Tetragonal In5Ga2Sb7 from first principles

In5Ga2Sb7 was modelled from In5Ga2As7 (I-4m2; itself made from InAs by substitution) by replacing As by Sb.

Method
Structure relaxed by r2SCAN in a DFT program. Relaxed separately: the hybrid HSE06 and PBEsol.

Computing times, on virtual CPUs of a shared Intel Xeon server
Method | k-points | One run
r2SCAN | 6×6×6 | 1.7 min on 6 CPUs
PBEsol | 6×6×6 | 3.4 min on 2 CPUs
r2SCAN+D3(BJ) | 6×6×6 | 2.3 min on 4 CPUs
HSE06 | 4×4×4 | 3.3 min on 8 CPUs
One run is the wall time to compute the 14-atom cell from scratch, at fixed geometry with those k-points, plus any analysis of its bands, orbitals and charges, which differs between methods. Semilocal runs correct the energies, forces and stresses of HSE06 for a coarse k-mesh, and a single run's time leaves them out.

Spin-orbit coupling is left out of the properties listed below, though the crystal holds Sb. The hardness isn't simulated, but is estimated as 0.151 times the shear modulus, by Teter's empirical rule. In tests on known covalent crystals, that was typically within 20% of the measured hardness, and at times 50% off. It leaves out the hardening of real samples by alloying, dopants and other defects. The HSE06 k-mesh is coarse, which can put its gap about 0.1 eV off.

Structure
{"space_group": "I-4m2 (No. 119)", "abc_angstrom": [4.551, 4.551, 45.093], "angles": [90, 90, 90], "sites": [["Ga", "4f", 0.5, 0, 0.1065], ["Sb", "4e", 0, 0, 0.287], ["Sb", "4e", 0, 0, 0.1389], ["Sb", "4e", 0, 0, 0.4259], ["Sb", "2a", 0, 0, 0], ["In", "4f", 0, 0.5, 0.176], ["In", "4f", 0, 0.5, 0.037], ["In", "2d", 0.5, 0, 0.25]]}

Properties
Property | r2SCAN | HSE06 | PBEsol
Band gap (eV) | 0.00 | 0.29 | 0.00
Formation energy (eV/atom) | −0.224 | −0.221 | −0.073
Volume per atom (Å³) | 33.36 | 33.25 | 32.85
Bulk modulus (GPa) | n/a | n/a | 45
Vickers hardness estimate (GPa) | n/a | n/a | 3.4

It has no band gap in r2SCAN.

Stability
At 0 K, r2SCAN finds no imaginary vibration at the zone centre.